LaPdIn2 (Cmmm)

LaPdIn2 was modelled from LaNiIn2 (Cmmm; itself made from LaNiGa2 by substitution) by replacing Ni by Pd.

How was it computed?
The geometry is from PBEsol (VASP, 450 eV cutoff) under symmetry constraints. Values from the machine-learned potential MACE-MPA-0 follow a separate relaxation.

Computing times, on virtual CPUs of a shared server
Method | k-points | One run
PBEsol (VASP) | 8×9×8 | 1.8 min on 12 CPUs
r2SCAN+rVV10 (VASP) | 8×9×8 | 15 min on 12 CPUs
MACE-MPA-0 | n/a | under 1 s on 1 CPU
One run is the wall time to compute the 8-atom cell from scratch, at fixed geometry with those k-points, plus any analysis of its bands, orbitals and charges, which differs between methods.

The cell's proportions changed by 26% as it relaxed. A machine-learned potential finds that this structure, once disturbed, distorts and gains at least 12 meV per atom. The density of states is a broadened average over interpolated bands, and can be 20% or more from the value at the Fermi level itself.

What does the calculation predict?
Formation energy (eV/atom): PBEsol gives −0.625, MACE-MPA-0 gives −0.631
Volume per atom (Å³): PBEsol gives 24.09, MACE-MPA-0 gives 25.68
Density of states at E_F (states/eV per atom): PBEsol gives 0.57

It has no band gap in PBEsol.

What is known of its stability?
At 0 K, MACE-MPA-0 finds it unstable, with imaginary vibration in a supercell of 64 atoms (down to 44i cm⁻¹).

Where are the atoms?
The crystal is orthorhombic (Cmmm). Its primitive cell in POSCAR format:
LaPdIn2
1.0
0 4.5767 0
3.9637 0 0
0 2.2884 -10.6254
Pd In La
2 4 2
Direct
0.5886 0.5 0.8227
0.4114 0.5 0.1773
0.5 0 0
0 0.5 0
0.7137 0.5 0.5726
0.2863 0.5 0.4274
0.8632 0 0.2736
0.1368 0 0.7264